Relaxed structures: Ca3RhGa3Ge2

One point defect at a time was put into Ca3RhGa3Ge2: Ga vacancy; Ge-on-Ga antisite; Ge vacancy. The perfect cell has 27 atoms. Its lattice was held, and the atoms relaxed.

Ca3RhGa3Ge2 (P-62m), relaxed in PBEsol:
{"group": "P-62m", "cell": {"a": 6.853, "c": 4.324}, "sites": [["Ca", "3g", 0, 0.42, 0.5], ["Ga", "3f", 0, 0.7697, 0], ["Ge", "2c", "1/3", "2/3", 0], ["Rh", "1b", 0, 0, 0.5]]}

A neutral Ga vacancy in Ca3RhGa3Ge2 (P-62m), 27-atom cell, relaxed in r2SCAN:
26
Lattice="-3.4498 -5.9752 4.3667 6.8996 0 4.3667 -3.4498 5.9752 4.3667" pbc="T T T"
Ga -0.739 -1.328 2.173
Ga 1.52 -0.024 2.173
Ca -2.006 3.475 4.244
Ca -2.81 0.041 4.317
Ca 1.37 2.454 4.317
Ca -2.032 -3.501 4.393
Ca 1.448 -2.507 4.44
Ca 4.048 0.009 4.393
Rh 0.067 -0.117 4.475
Ge -3.42 -1.909 6.513
Ge -3.408 2.044 6.549
Ge 3.363 2.007 6.513
Ge -0.066 3.973 6.549
Ge -0.019 -3.994 6.576
Ge 3.468 -1.981 6.576
Ga -0.848 -1.345 6.61
Ga 1.588 0.062 6.61
Ga -0.812 1.406 6.585
Ca 1.431 -2.479 8.77
Ca -2.923 0.013 8.752
Rh 0 0.001 8.75
Ca 1.45 2.538 8.752
Ga -0.881 -1.432 10.87
Ga 1.68 0.047 10.87
Ga -0.753 1.304 10.919
Rh 0.077 -0.133 12.978

A neutral Ga vacancy in Ca3RhGa3Ge2 (P-62m), 27-atom cell, relaxed in PBEsol:
26
Lattice="-3.4263 -5.9345 4.3241 6.8525 0 4.3241 -3.4263 5.9345 4.3241" pbc="T T T"
Ga -0.753 -1.297 2.155
Ga 1.5 0.004 2.155
Ca -1.989 3.445 4.22
Ca -2.008 -3.468 4.341
Ca -2.802 0.037 4.285
Ca 4.008 0.005 4.341
Ca 1.369 2.445 4.285
Ca 1.441 -2.496 4.382
Rh 0.066 -0.114 4.422
Ge -0.014 -3.964 6.509
Ge 3.44 -1.97 6.509
Ge -3.401 -1.918 6.453
Ga -0.833 -1.355 6.543
Ga 1.59 0.044 6.543
Ga -0.8 1.386 6.523
Ge -3.391 2.029 6.484
Ge 3.361 1.986 6.453
Ge -0.061 3.951 6.484
Ca 1.429 -2.476 8.684
Ca -2.909 0.011 8.662
Rh -0.001 0.001 8.668
Ca 1.445 2.525 8.662
Ga -0.862 -1.417 10.764
Ga 1.658 0.038 10.764
Ga -0.763 1.321 10.81
Rh 0.07 -0.121 12.862

A neutral Ge-on-Ga antisite in Ca3RhGa3Ge2 (P-62m), 27-atom cell, relaxed in r2SCAN:
27
Lattice="-3.4498 -5.9752 4.3667 6.8996 0 4.3667 -3.4498 5.9752 4.3667" pbc="T T T"
Rh -0.024 0.042 0.036
Ga -0.776 -1.41 2.188
Ga 1.609 -0.033 2.188
Ge -0.798 1.383 2.186
Ca -2.908 0.003 4.35
Rh -0.025 0.043 4.335
Ca 1.451 2.519 4.35
Ca -2.004 -3.471 4.378
Ca 1.444 -2.502 4.365
Ca 4.008 0 4.378
Ca -1.998 3.46 4.366
Ge -0.001 -3.992 6.549
Ge -3.454 -1.965 6.544
Ge 3.458 -1.995 6.549
Ga -0.769 -1.371 6.519
Ga 1.572 -0.019 6.519
Ga -0.789 1.367 6.546
Ge 3.429 2.009 6.544
Ge -3.454 1.975 6.555
Ge 0.017 3.979 6.555
Ca 1.454 -2.518 8.735
Ca -2.875 -0.001 8.739
Rh 0.001 -0.001 8.732
Ca 1.438 2.489 8.739
Ga -0.776 -1.361 10.944
Ga 1.567 -0.008 10.944
Ga -0.798 1.381 10.921

A neutral Ge-on-Ga antisite in Ca3RhGa3Ge2 (P-62m), 27-atom cell, relaxed in PBEsol:
27
Lattice="-3.4263 -5.9345 4.3241 6.8525 0 4.3241 -3.4263 5.9345 4.3241" pbc="T T T"
Rh -0.022 0.039 0.036
Ga -0.779 -1.402 2.165
Ga 1.604 -0.026 2.165
Ge -0.793 1.373 2.165
Ca -1.985 -3.441 4.333
Ca 1.435 -2.486 4.322
Ca -2.897 0.001 4.31
Rh -0.024 0.042 4.292
Ca 3.972 -0.001 4.333
Ca 1.448 2.51 4.31
Ca -1.982 3.432 4.324
Ge 0.002 -3.963 6.485
Ge -3.429 -1.956 6.481
Ge 3.432 -1.983 6.485
Ga -0.771 -1.366 6.457
Ga 1.568 -0.015 6.457
Ga -0.787 1.363 6.487
Ge -3.428 1.962 6.491
Ge 3.408 1.992 6.481
Ge 0.015 3.95 6.491
Ca 1.447 -2.506 8.65
Rh 0.003 -0.005 8.646
Ca -2.863 -0.002 8.653
Ca 1.433 2.478 8.653
Ga -0.776 -1.358 10.837
Ga 1.564 -0.006 10.837
Ga -0.793 1.374 10.81

A neutral Ge vacancy in Ca3RhGa3Ge2 (P-62m), 27-atom cell, relaxed in r2SCAN:
{"group": "R3", "cell": {"a": 11.95, "c": 13.1}, "sites": [["Ca", "9b", 0.1911, 0.719, 0.9923], ["Ca", "9b", 0.1922, 0.1369, 0.6672], ["Ca", "9b", 0.1926, 0.7216, 0.6742], ["Ga", "9b", 0.0655, 0.4763, 0.8327], ["Ga", "9b", 0.0755, 0.2537, 0.8341], ["Ga", "9b", 0.0779, 0.2539, 0.4997], ["Ge", "3a", 0, 0, 0.4934], ["Ge", "3a", 0, 0, 0.8407], ["Ge", "9b", 0.0021, 0.6607, 0.1666], ["Rh", "9b", 0.0015, 0.3335, 0.9997]]}

A neutral Ge vacancy in Ca3RhGa3Ge2 (P-62m), 27-atom cell, relaxed in PBEsol:
{"group": "R3", "cell": {"a": 11.869, "c": 12.972}, "sites": [["Ca", "9b", 0.1914, 0.7184, 0.3258], ["Ca", "9b", 0.1916, 0.1375, 0.0005], ["Ca", "9b", 0.1929, 0.721, 0.0074], ["Ga", "9b", 0.0667, 0.4788, 0.166], ["Ga", "9b", 0.0756, 0.2539, 0.1673], ["Ga", "9b", 0.0779, 0.2542, 0.833], ["Ge", "3a", 0, 0, 0.1735], ["Ge", "3a", 0, 0, 0.8273], ["Ge", "9b", 0.0017, 0.6611, 0.5], ["Rh", "9b", 0.0015, 0.3338, 0.333]]}
